Trigonal CdHgC2S6 from first principles

CdHgC2S6 was derived from CdZnC2S6 (R-3; itself made from ZnCO3 by substitution) by replacing Zn by Hg.

How was it computed?
The geometry is from PBE (VASP, 520 eV cutoff) under symmetry constraints. Single-point runs followed with the hybrid HSE06@PBE (GPAW). Values from the machine-learned potential PET-OMat-S and r2SCAN (GPAW) follow a separate relaxation.

Computing times, on virtual CPUs of a shared server
Method | k-points | One run
PBE (VASP) | 6×6×6 | not given
r2SCAN (GPAW) | 6×6×6 | 12 min on 8 CPUs
r2SCAN+rVV10 (VASP) | 6×6×6 | not given
HSE06@PBE (GPAW) | 4×4×4 | 7 min on 4 CPUs
PET-OMat-S | n/a | under 1 s on 1 CPU
One run is the wall time to compute the 10-atom cell from scratch, at fixed geometry with those k-points, plus any analysis of its bands, orbitals and charges, which differs between methods.

A machine-learned potential finds that this structure, once disturbed, distorts and gains at least 105 meV per atom. Spin-orbit coupling is left out of the properties listed below, though the crystal holds Hg. The formation energy's elemental references include diamond-cubic C and the S8 molecule.

Where are the atoms?
data_CdHgC2S6
_symmetry_space_group_name_H-M 'R-3'
_symmetry_Int_Tables_number 148
_cell_length_a 6.093
_cell_length_b 6.093
_cell_length_c 19.837
_cell_angle_alpha 90
_cell_angle_beta 90
_cell_angle_gamma 120
loop_
_atom_site_label
_atom_site_fract_x
_atom_site_fract_y
_atom_site_fract_z
C1 0 0 0.2488
S1 0.0027 0.2821 0.2491
Hg1 0 0 0
Cd1 0 0 0.5

Cd has 6 S at 2.74 Å; Hg has 6 S at 2.78 Å; C has 3 S at 1.71 Å.

What is known of its stability?
At 0 K, PET-OMat-S finds it unstable against strain. In PBE it is unstable against its elements.

What does the calculation predict?
Method | Band gap (eV) | Formation energy (eV/atom) | Volume per atom (Å³)
PBE | 0.28 | 0.133 | 21.26
HSE06@PBE | 0.97 | n/a | n/a
PET-OMat-S | n/a | 0.150 | 21.37
r2SCAN | 0.49 | n/a | 20.55